Relaxed structures: BaHfO2

In BaHfO2, every Hf atom was replaced by Ti, Zr or Sn. Each began in the structure of BaHfO2, and the atoms and the lattice relaxed within its symmetry.

BaTiO2 (R3m), held on the lattice of BaHfO2, relaxed in PBE (VASP):
{"group": "R3m", "cell": {"a": 3.705, "c": 20.693}, "sites": [["Ba", "3a", 0, 0, 0.006], ["O", "3a", 0, 0, 0.1528], ["O", "3a", 0, 0, 0.5884], ["Ti", "3a", 0, 0, 0.5028]]}
